Relaxed structures: MnFe2Si

Films of MnFe2Si with (110) faces were cut to different thicknesses. Each has the bulk's composition, and bare surfaces. The in-plane lattice was held at the bulk's, and all atoms relaxed.

The (110) surface of MnFe2Si (Fm-3m), 7.8 Å film, spin-polarized, relaxed in PBEsol (GPAW) (doubtful):
16
Lattice="5.5431 0 0 0 3.9195 0 0 0 18.8552" pbc="T T F"
Si 0 1.96 6.445
Mn 2.772 1.96 6.41
Fe 1.376 0 6.583
Fe 4.167 0 6.583
Mn 0 0 8.429
Fe 1.408 1.96 8.436
Fe 4.135 1.96 8.436
Si 2.772 0 8.497
Fe 1.363 0 10.42
Fe 4.18 0 10.42
Si 0 1.96 10.358
Mn 2.772 1.96 10.426
Fe 1.396 1.96 12.272
Fe 4.148 1.96 12.272
Mn 0 0 12.446
Si 2.772 0 12.41
